Relaxed structures: Ni3In2Bi2

Films of Ni3In2Bi2 with (110) faces were cut to different thicknesses. Each has the bulk's composition, and bare surfaces. Indices refer to the conventional cell of the ordered crystal (C2/m). The in-plane lattice was held at the bulk's, and all atoms relaxed.

Ni3In2Bi2 (C2/m), relaxed in PBE:
{"group": "C2/m", "cell": {"a": 12.896, "b": 4.179, "c": 5.526, "beta": 108.65}, "sites": [["Bi", "4i", 0.1582, 0, 0.7902], ["In", "4i", 0.0877, 0.5, 0.2779], ["Ni", "2a", 0, 0, 0], ["Ni", "4i", 0.2256, 0, 0.3274]]}

The (110) surface of Ni3In2Bi2 (C2/m), 4.0 Å film, relaxed in PBE:
7
Lattice="5.5265 0.0001 0 -2.062 6.4568 0 0 0 16.2607" pbc="T T F"
Bi 4.327 3.054 6.531
In 3.437 0.061 7.425
Ni 0 1.353 8.13
Ni 3.179 4.817 8.095
Ni 0.286 4.346 8.166
In 2.089 2.645 8.836
Bi -0.863 6.109 9.73

The (110) surface of Ni3In2Bi2 (C2/m), 7.9 Å film, relaxed in PBE:
14
Lattice="5.5265 0.0001 0 -2.062 6.4568 0 0 0 20.2154" pbc="T T F"
In 2.215 6.228 6.741
Bi 3.745 3.247 7.329
Ni 0.981 3.988 7.6
Ni 0.096 1.602 8.059
Bi -0.42 5.983 8.623
Ni 2.662 5.01 9.253
In 1.244 2.97 10.009
In 4.283 1.088 10.206
Ni 0.802 5.506 10.963
Bi 3.885 4.533 11.592
Ni -0.096 2.457 12.156
Ni 4.546 0.071 12.616
Bi 1.781 0.812 12.887
In 1.25 4.288 13.474

The (110) surface of Ni3In2Bi2 (C2/m), 11.9 Å film, relaxed in PBE:
21
Lattice="5.5265 0.0001 0 -2.062 6.4568 0 0 0 24.1701" pbc="T T F"
In 2.18 6.193 6.614
Bi 3.774 3.251 7.317
Ni 0.897 3.968 7.506
Ni -0.051 1.467 8.158
Bi -0.338 6.001 8.728
Ni 2.624 5.14 9.104
In 1.269 2.979 9.846
In 4.303 1.054 10.421
Ni 0.871 5.339 11.171
Bi 3.751 4.555 11.484
Ni 0 2.706 12.085
Bi 1.775 0.856 12.686
Ni 4.656 0.072 12.999
In 1.224 4.358 13.749
In 4.258 2.432 14.324
Ni 2.903 0.272 15.066
Bi -1.724 5.868 15.442
Ni 0.051 3.945 16.012
Ni 4.63 1.444 16.664
Bi 1.753 2.161 16.854
In 1.284 5.675 17.556
